Relaxed structures: Nb4InSiC2

One point defect at a time was put into Nb4InSiC2: Si vacancy; Nb vacancy (site 2 of 2); Nb-on-In antisite. The perfect cell has 32 atoms. Its lattice was held, and the atoms relaxed.

A neutral Si vacancy in Nb4InSiC2 (P-6m2), 32-atom cell, relaxed in r2SCAN:
{"group": "P-6m2", "cell": {"a": 6.41, "c": 13.384}, "sites": [["C", "2i", "2/3", "1/3", 0.2697], ["C", "6n", 0.1682, 0.3363, 0.2683], ["In", "1c", "1/3", "2/3", 0], ["In", "3j", 0.3328, 0.1664, 0], ["Nb", "2g", 0, 0, 0.1806], ["Nb", "2h", "1/3", "2/3", 0.363], ["Nb", "6n", 0.001, 0.5005, 0.1806], ["Nb", "6n", 0.3325, 0.1662, 0.3569], ["Si", "3k", 0.5092, 0.0185, 0.5]]}

A neutral Si vacancy in Nb4InSiC2 (P-6m2), 32-atom cell, relaxed in PBEsol:
{"group": "P-6m2", "cell": {"a": 6.342, "c": 13.381}, "sites": [["C", "2i", "2/3", "1/3", 0.269], ["C", "6n", 0.1678, 0.3356, 0.2676], ["In", "1c", "1/3", "2/3", 0], ["In", "3j", 0.3331, 0.1665, 0], ["Nb", "2g", 0, 0, 0.1801], ["Nb", "2h", "1/3", "2/3", 0.3611], ["Nb", "6n", 0.0007, 0.5003, 0.18], ["Nb", "6n", 0.3325, 0.1663, 0.3561], ["Si", "3k", 0.5089, 0.0179, 0.5]]}

A neutral Nb vacancy (site 2 of 2) in Nb4InSiC2 (P-6m2), 32-atom cell, relaxed in r2SCAN:
{"group": "P3m1", "cell": {"a": 6.41, "c": 13.384}, "sites": [["C", "1c", "2/3", "1/3", 0.2614], ["C", "1c", "2/3", "1/3", 0.7341], ["C", "3d", 0.1682, 0.3364, 0.7333], ["C", "3d", 0.1696, 0.3392, 0.2656], ["In", "1b", "1/3", "2/3", 0.0007], ["In", "3d", 0.3249, 0.1624, 0.0042], ["Nb", "1a", 0, 0, 0.82], ["Nb", "1b", "1/3", "2/3", 0.3669], ["Nb", "1b", "1/3", "2/3", 0.6388], ["Nb", "3d", 0.0002, 0.5001, 0.8199], ["Nb", "3d", 0.0087, 0.5043, 0.1824], ["Nb", "3d", 0.3266, 0.1633, 0.353], ["Nb", "3d", 0.3328, 0.1664, 0.6427], ["Si", "1a", 0, 0, 0.4994], ["Si", "3d", 0.507, 0.014, 0.499]]}

A neutral Nb vacancy (site 2 of 2) in Nb4InSiC2 (P-6m2), 32-atom cell, relaxed in PBEsol:
{"group": "P3m1", "cell": {"a": 6.342, "c": 13.381}, "sites": [["C", "1c", "2/3", "1/3", 0.2613], ["C", "1c", "2/3", "1/3", 0.7351], ["C", "3d", 0.1681, 0.3361, 0.7343], ["C", "3d", 0.1682, 0.3364, 0.2635], ["In", "1b", "1/3", "2/3", 0.0007], ["In", "3d", 0.3254, 0.1627, 0.0043], ["Nb", "1a", 0, 0, 0.821], ["Nb", "1b", "1/3", "2/3", 0.3646], ["Nb", "1b", "1/3", "2/3", 0.6406], ["Nb", "3d", 0.0005, 0.5003, 0.8212], ["Nb", "3d", 0.008, 0.504, 0.1812], ["Nb", "3d", 0.3278, 0.1639, 0.3518], ["Nb", "3d", 0.3329, 0.1665, 0.6443], ["Si", "1a", 0, 0, 0.4995], ["Si", "3d", 0.5064, 0.0128, 0.499]]}

A neutral Nb-on-In antisite in Nb4InSiC2 (P-6m2), 32-atom cell, relaxed in r2SCAN:
{"group": "P-6m2", "cell": {"a": 6.41, "c": 13.384}, "sites": [["C", "2i", "2/3", "1/3", 0.2671], ["C", "6n", 0.1658, 0.3315, 0.266], ["In", "3j", 0.3356, 0.1678, 0], ["Nb", "1c", "1/3", "2/3", 0], ["Nb", "2g", 0, 0, 0.1804], ["Nb", "2h", "1/3", "2/3", 0.3567], ["Nb", "6n", 0.0025, 0.5012, 0.1789], ["Nb", "6n", 0.3333, 0.1667, 0.3582], ["Si", "1b", 0, 0, 0.5], ["Si", "3k", 0.0033, 0.5017, 0.5]]}

A neutral Nb-on-In antisite in Nb4InSiC2 (P-6m2), 32-atom cell, relaxed in PBEsol:
{"group": "P-6m2", "cell": {"a": 6.342, "c": 13.381}, "sites": [["C", "2i", "2/3", "1/3", 0.2656], ["C", "6n", 0.1659, 0.3318, 0.2651], ["In", "3j", 0.3351, 0.1675, 0], ["Nb", "1c", "1/3", "2/3", 0], ["Nb", "2g", 0, 0, 0.1791], ["Nb", "2h", "1/3", "2/3", 0.355], ["Nb", "6n", 0.0023, 0.5011, 0.1779], ["Nb", "6n", 0.3332, 0.1666, 0.3564], ["Si", "1b", 0, 0, 0.5], ["Si", "3k", 0.0035, 0.5017, 0.5]]}
